Relaxed structures: MgAgZn

In MgAgZn, one Zn atom in 12 was replaced by Li or Cd. All runs used one cell of 36 atoms, in which the atoms and the lattice relaxed.

MgAgZn (P-6m2), relaxed in r2SCAN:
{"group": "P-6m2", "cell": {"a": 4.523, "c": 2.917}, "sites": [["Ag", "1f", "2/3", "1/3", 0.5], ["Mg", "1a", 0, 0, 0], ["Zn", "1d", "1/3", "2/3", 0.5]]}

MgAgZn (P-6m2), relaxed in PBEsol:
{"group": "P-6m2", "cell": {"a": 4.498, "c": 2.896}, "sites": [["Ag", "1f", "2/3", "1/3", 0.5], ["Mg", "1a", 0, 0, 0], ["Zn", "1d", "1/3", "2/3", 0.5]]}

Li substituting for Zn in MgAgZn (P-6m2), 1 in 12, relaxed in r2SCAN:
{"group": "P-6m2", "cell": {"a": 9.039, "c": 8.789}, "sites": [["Ag", "1e", "2/3", "1/3", 0], ["Ag", "2i", "2/3", "1/3", 0.3323], ["Ag", "3j", 0.1673, 0.3347, 0], ["Ag", "6n", 0.166, 0.332, 0.3319], ["Li", "1a", 0, 0, 0], ["Mg", "1d", "1/3", "2/3", 0.5], ["Mg", "2h", "1/3", "2/3", 0.1675], ["Mg", "3k", 0.3345, 0.1673, 0.5], ["Mg", "6n", 0.3356, 0.1678, 0.1673], ["Zn", "2g", 0, 0, 0.3386], ["Zn", "3j", 0.5002, 0.0004, 0], ["Zn", "6n", 0.0004, 0.5002, 0.3334]]}

Li substituting for Zn in MgAgZn (P-6m2), 1 in 12, relaxed in PBEsol:
{"group": "P-6m2", "cell": {"a": 8.987, "c": 8.722}, "sites": [["Ag", "1e", "2/3", "1/3", 0], ["Ag", "2i", "2/3", "1/3", 0.3322], ["Ag", "3j", 0.1673, 0.3345, 0], ["Ag", "6n", 0.166, 0.3321, 0.3321], ["Li", "1a", 0, 0, 0], ["Mg", "1d", "1/3", "2/3", 0.5], ["Mg", "2h", "1/3", "2/3", 0.1674], ["Mg", "3k", 0.335, 0.1675, 0.5], ["Mg", "6n", 0.335, 0.1675, 0.167], ["Zn", "2g", 0, 0, 0.3388], ["Zn", "3j", 0.5002, 0.0004, 0], ["Zn", "6n", 0.0004, 0.5002, 0.3329]]}

Cd substituting for Zn in MgAgZn (P-6m2), 1 in 12, relaxed in r2SCAN:
{"group": "P-6m2", "cell": {"a": 9.089, "c": 8.769}, "sites": [["Ag", "1e", "2/3", "1/3", 0], ["Ag", "2i", "2/3", "1/3", 0.3342], ["Ag", "3j", 0.173, 0.346, 0], ["Ag", "6n", 0.1666, 0.3331, 0.3327], ["Cd", "1a", 0, 0, 0], ["Mg", "1d", "1/3", "2/3", 0.5], ["Mg", "2h", "1/3", "2/3", 0.1678], ["Mg", "3k", 0.3336, 0.1668, 0.5], ["Mg", "6n", 0.3385, 0.1692, 0.1679], ["Zn", "2g", 0, 0, 0.3404], ["Zn", "3j", 0.5014, 0.0027, 0], ["Zn", "6n", 0.0005, 0.5003, 0.3349]]}

Cd substituting for Zn in MgAgZn (P-6m2), 1 in 12, relaxed in PBEsol:
{"group": "P-6m2", "cell": {"a": 9.036, "c": 8.703}, "sites": [["Ag", "1e", "2/3", "1/3", 0], ["Ag", "2i", "2/3", "1/3", 0.3341], ["Ag", "3j", 0.1728, 0.3457, 0], ["Ag", "6n", 0.1666, 0.3332, 0.333], ["Cd", "1a", 0, 0, 0], ["Mg", "1d", "1/3", "2/3", 0.5], ["Mg", "2h", "1/3", "2/3", 0.1678], ["Mg", "3k", 0.3339, 0.167, 0.5], ["Mg", "6n", 0.3377, 0.1688, 0.1678], ["Zn", "2g", 0, 0, 0.34], ["Zn", "3j", 0.5014, 0.0028, 0], ["Zn", "6n", 0.0005, 0.5002, 0.3341]]}
